Relaxed structures: Ga2AlNAs2

The amount of C in Ga2AlNAs2 was varied, by putting it in place of one N atom (next to 1 Al) in cells of 48 and 24 atoms. In each cell the atoms and the lattice relaxed.

Ga2AlNAs2 (P3m1), relaxed in r2SCAN:
{"group": "P3m1", "cell": {"a": 3.757, "c": 18.437}, "sites": [["Al", "1a", 0, 0, 0.0283], ["Al", "1b", "1/3", "2/3", 0.6591], ["As", "1a", 0, 0, 0.608], ["As", "1b", "1/3", "2/3", 0.2902], ["As", "1b", "1/3", "2/3", 0.7917], ["As", "1c", "2/3", "1/3", 0.9746], ["Ga", "1a", 0, 0, 0.4757], ["Ga", "1b", "1/3", "2/3", 0.1587], ["Ga", "1c", "2/3", "1/3", 0.3424], ["Ga", "1c", "2/3", "1/3", 0.844], ["N", "1a", 0, 0, 0.1297], ["N", "1c", "2/3", "1/3", 0.4478]]}

Ga2AlNAs2 (P3m1), relaxed in PBEsol:
{"group": "P3m1", "cell": {"a": 3.744, "c": 18.49}, "sites": [["Al", "1a", 0, 0, 0.0291], ["Al", "1b", "1/3", "2/3", 0.6591], ["As", "1a", 0, 0, 0.6072], ["As", "1b", "1/3", "2/3", 0.2898], ["As", "1b", "1/3", "2/3", 0.7914], ["As", "1c", "2/3", "1/3", 0.9744], ["Ga", "1a", 0, 0, 0.4749], ["Ga", "1b", "1/3", "2/3", 0.1584], ["Ga", "1c", "2/3", "1/3", 0.3429], ["Ga", "1c", "2/3", "1/3", 0.8444], ["N", "1a", 0, 0, 0.1305], ["N", "1c", "2/3", "1/3", 0.4479]]}

Ga2AlNAs2 (P3m1), relaxed in HSEsol:
{"group": "P3m1", "cell": {"a": 3.723, "c": 18.345}, "sites": [["Al", "1a", 0, 0, 0.0289], ["Al", "1b", "1/3", "2/3", 0.6592], ["As", "1a", 0, 0, 0.6071], ["As", "1b", "1/3", "2/3", 0.2899], ["As", "1b", "1/3", "2/3", 0.7916], ["As", "1c", "2/3", "1/3", 0.9747], ["Ga", "1a", 0, 0, 0.4753], ["Ga", "1b", "1/3", "2/3", 0.1588], ["Ga", "1c", "2/3", "1/3", 0.3424], ["Ga", "1c", "2/3", "1/3", 0.8442], ["N", "1a", 0, 0, 0.1304], ["N", "1c", "2/3", "1/3", 0.4477]]}

Ga2AlNAs2 (P3m1), relaxed in HSE06:
{"group": "P3m1", "cell": {"a": 3.757, "c": 18.462}, "sites": [["Al", "1a", 0, 0, 0.0285], ["Al", "1b", "1/3", "2/3", 0.6592], ["As", "1a", 0, 0, 0.6079], ["As", "1b", "1/3", "2/3", 0.29], ["As", "1b", "1/3", "2/3", 0.7915], ["As", "1c", "2/3", "1/3", 0.9749], ["Ga", "1a", 0, 0, 0.4756], ["Ga", "1b", "1/3", "2/3", 0.1585], ["Ga", "1c", "2/3", "1/3", 0.3423], ["Ga", "1c", "2/3", "1/3", 0.844], ["N", "1a", 0, 0, 0.1298], ["N", "1c", "2/3", "1/3", 0.4477]]}

C substituting for N (next to 1 Al) in Ga2AlNAs2 (P3m1), 12.5% C, relaxed in r2SCAN:
{"group": "P3m1", "cell": {"a": 7.479, "c": 18.581}, "sites": [["Al", "1a", 0, 0, 0.0244], ["Al", "1c", "2/3", "1/3", 0.658], ["Al", "3d", 0.1669, 0.3338, 0.6595], ["Al", "3d", 0.5011, 0.0023, 0.0299], ["As", "1a", 0, 0, 0.6084], ["As", "1b", "1/3", "2/3", 0.9757], ["As", "1c", "2/3", "1/3", 0.2901], ["As", "1c", "2/3", "1/3", 0.7888], ["As", "3d", 0.0006, 0.5003, 0.6077], ["As", "3d", 0.1673, 0.3346, 0.7912], ["As", "3d", 0.1682, 0.3363, 0.2903], ["As", "3d", 0.3363, 0.1682, 0.9716], ["C", "1a", 0, 0, 0.1292], ["Ga", "1a", 0, 0, 0.4768], ["Ga", "1b", "1/3", "2/3", 0.3453], ["Ga", "1b", "1/3", "2/3", 0.8458], ["Ga", "1c", "2/3", "1/3", 0.1579], ["Ga", "3d", 0.0002, 0.5001, 0.4767], ["Ga", "3d", 0.1592, 0.3183, 0.1579], ["Ga", "3d", 0.3322, 0.1661, 0.3437], ["Ga", "3d", 0.3354, 0.1677, 0.843], ["N", "1b", "1/3", "2/3", 0.4497], ["N", "3d", 0.3333, 0.1666, 0.4486], ["N", "3d", 0.5035, 0.0069, 0.13]]}

C substituting for N (next to 1 Al) in Ga2AlNAs2 (P3m1), 12.5% C, relaxed in PBEsol:
{"group": "P3m1", "cell": {"a": 7.45, "c": 18.632}, "sites": [["Al", "1a", 0, 0, 0.0251], ["Al", "1c", "2/3", "1/3", 0.6581], ["Al", "3d", 0.1669, 0.3338, 0.6598], ["Al", "3d", 0.5011, 0.0023, 0.0305], ["As", "1a", 0, 0, 0.6076], ["As", "1b", "1/3", "2/3", 0.9757], ["As", "1c", "2/3", "1/3", 0.2897], ["As", "1c", "2/3", "1/3", 0.7886], ["As", "3d", 0.0008, 0.5004, 0.6069], ["As", "3d", 0.1673, 0.3347, 0.7912], ["As", "3d", 0.1684, 0.3368, 0.2895], ["As", "3d", 0.3364, 0.1682, 0.9717], ["C", "1a", 0, 0, 0.1299], ["Ga", "1a", 0, 0, 0.476], ["Ga", "1b", "1/3", "2/3", 0.3462], ["Ga", "1b", "1/3", "2/3", 0.8463], ["Ga", "1c", "2/3", "1/3", 0.1577], ["Ga", "3d", 0, 0.5, 0.4759], ["Ga", "3d", 0.1599, 0.3199, 0.1572], ["Ga", "3d", 0.3317, 0.1659, 0.3442], ["Ga", "3d", 0.3356, 0.1678, 0.8434], ["N", "1b", "1/3", "2/3", 0.45], ["N", "3d", 0.3334, 0.1667, 0.4486], ["N", "3d", 0.5026, 0.0053, 0.1308]]}

C substituting for N (next to 1 Al) in Ga2AlNAs2 (P3m1), 12.5% C, relaxed in HSEsol:
{"group": "P3m1", "cell": {"a": 7.405, "c": 18.507}, "sites": [["Al", "1a", 0, 0, 0.0252], ["Al", "1c", "2/3", "1/3", 0.6579], ["Al", "3d", 0.1669, 0.3339, 0.6596], ["Al", "3d", 0.5011, 0.0023, 0.0306], ["As", "1a", 0, 0, 0.6074], ["As", "1b", "1/3", "2/3", 0.9757], ["As", "1c", "2/3", "1/3", 0.2899], ["As", "1c", "2/3", "1/3", 0.7885], ["As", "3d", 0.0008, 0.5004, 0.6067], ["As", "3d", 0.1673, 0.3346, 0.791], ["As", "3d", 0.1683, 0.3365, 0.2899], ["As", "3d", 0.3364, 0.1682, 0.9716], ["C", "1a", 0, 0, 0.13], ["Ga", "1a", 0, 0, 0.4763], ["Ga", "1b", "1/3", "2/3", 0.3457], ["Ga", "1b", "1/3", "2/3", 0.8461], ["Ga", "1c", "2/3", "1/3", 0.1581], ["Ga", "3d", 0.0002, 0.5001, 0.4762], ["Ga", "3d", 0.16, 0.3199, 0.1578], ["Ga", "3d", 0.3319, 0.166, 0.3439], ["Ga", "3d", 0.3356, 0.1678, 0.8433], ["N", "1b", "1/3", "2/3", 0.4497], ["N", "3d", 0.3333, 0.1666, 0.4485], ["N", "3d", 0.5028, 0.0057, 0.1307]]}

C substituting for N (next to 1 Al) in Ga2AlNAs2 (P3m1), 12.5% C, relaxed in HSE06:
{"group": "P3m1", "cell": {"a": 7.475, "c": 18.62}, "sites": [["Al", "1a", 0, 0, 0.0247], ["Al", "1c", "2/3", "1/3", 0.6581], ["Al", "3d", 0.1669, 0.3339, 0.6597], ["Al", "3d", 0.5012, 0.0023, 0.0303], ["As", "1a", 0, 0, 0.6082], ["As", "1b", "1/3", "2/3", 0.976], ["As", "1c", "2/3", "1/3", 0.2898], ["As", "1c", "2/3", "1/3", 0.7885], ["As", "3d", 0.0007, 0.5003, 0.6075], ["As", "3d", 0.1673, 0.3346, 0.791], ["As", "3d", 0.1682, 0.3363, 0.29], ["As", "3d", 0.3363, 0.1682, 0.9719], ["C", "1a", 0, 0, 0.1293], ["Ga", "1a", 0, 0, 0.4767], ["Ga", "1b", "1/3", "2/3", 0.3455], ["Ga", "1b", "1/3", "2/3", 0.846], ["Ga", "1c", "2/3", "1/3", 0.1576], ["Ga", "3d", 0.0002, 0.5001, 0.4765], ["Ga", "3d", 0.1594, 0.3187, 0.1575], ["Ga", "3d", 0.3321, 0.1661, 0.3439], ["Ga", "3d", 0.3355, 0.1677, 0.8432], ["N", "1b", "1/3", "2/3", 0.4496], ["N", "3d", 0.3333, 0.1667, 0.4486], ["N", "3d", 0.5032, 0.0065, 0.1301]]}

C substituting for N (next to 1 Al) in Ga2AlNAs2 (P3m1), 25% C, relaxed in r2SCAN:
24
Lattice="3.732 0 0 -1.866 3.232 0 0 0 37.386" pbc="T T T"
Al 0 0 0.515
C 0 0 2.456
Ga 0 2.155 2.891
As 0 2.155 5.466
Ga 1.866 1.077 6.551
N 1.866 1.077 8.5
Ga 0 0 9.002
As 0 0 11.452
Al 0 2.155 12.406
As 0 2.155 14.856
Ga 1.866 1.077 15.839
As 1.866 1.077 18.245
Al 0 0 19.251
N 0 0 21.121
Ga 0 2.155 21.661
As 0 2.155 24.084
Ga 1.866 1.077 25.065
N 1.866 1.077 27.005
Ga 0 0 27.532
As 0 0 29.965
Al 0 2.155 30.927
As 0 2.155 33.365
Ga 1.866 1.077 34.371
As 1.866 1.077 36.76

C substituting for N (next to 1 Al) in Ga2AlNAs2 (P3m1), 25% C, relaxed in PBEsol:
24
Lattice="3.7133 0 0 -1.8566 3.2158 0 0 0 37.523" pbc="T T T"
Al 0 0 0.549
C 0 0 2.492
Ga 0 2.144 2.878
As 0 2.144 5.462
Ga 1.857 1.072 6.579
N 1.857 1.072 8.528
Ga 0 0 9.014
As 0 0 11.471
Al 0 2.144 12.452
As 0 2.144 14.902
Ga 1.857 1.072 15.904
As 1.857 1.072 18.305
Al 0 0 19.337
N 0 0 21.212
Ga 0 2.144 21.73
As 0 2.144 24.163
Ga 1.857 1.072 25.17
N 1.857 1.072 27.11
Ga 0 0 27.622
As 0 0 30.06
Al 0 2.144 31.049
As 0 2.144 33.488
Ga 1.857 1.072 34.513
As 1.857 1.072 36.901

C substituting for N (next to 1 Al) in Ga2AlNAs2 (P3m1), 25% C, relaxed in HSEsol:
24
Lattice="3.6929 0 0 -1.8464 3.1981 0 0 0 37.2793" pbc="T T T"
Al 0 0 0.533
C 0 0 2.461
Ga 0 2.132 2.854
As 0 2.132 5.441
Ga 1.846 1.066 6.559
N 1.846 1.066 8.493
Ga 0 0 8.986
As 0 0 11.416
Al 0 2.132 12.386
As 0 2.132 14.82
Ga 1.846 1.066 15.807
As 1.846 1.066 18.198
Al 0 0 19.21
N 0 0 21.074
Ga 0 2.132 21.602
As 0 2.132 24.007
Ga 1.846 1.066 24.991
N 1.846 1.066 26.92
Ga 0 0 27.439
As 0 0 29.851
Al 0 2.132 30.83
As 0 2.132 33.253
Ga 1.846 1.066 34.263
As 1.846 1.066 36.637

C substituting for N (next to 1 Al) in Ga2AlNAs2 (P3m1), 25% C, relaxed in HSE06:
24
Lattice="3.7278 0 0 -1.8639 3.2284 0 0 0 37.5125" pbc="T T T"
Al 0 0 0.519
C 0 0 2.456
Ga 0 2.152 2.858
As 0 2.152 5.48
Ga 1.864 1.076 6.605
N 1.864 1.076 8.551
Ga 0 0 9.055
As 0 0 11.506
Al 0 2.152 12.469
As 0 2.152 14.916
Ga 1.864 1.076 15.906
As 1.864 1.076 18.32
Al 0 0 19.326
N 0 0 21.196
Ga 0 2.152 21.733
As 0 2.152 24.158
Ga 1.864 1.076 25.146
N 1.864 1.076 27.088
Ga 0 0 27.616
As 0 0 30.05
Al 0 2.152 31.022
As 0 2.152 33.458
Ga 1.864 1.076 34.471
As 1.864 1.076 36.867
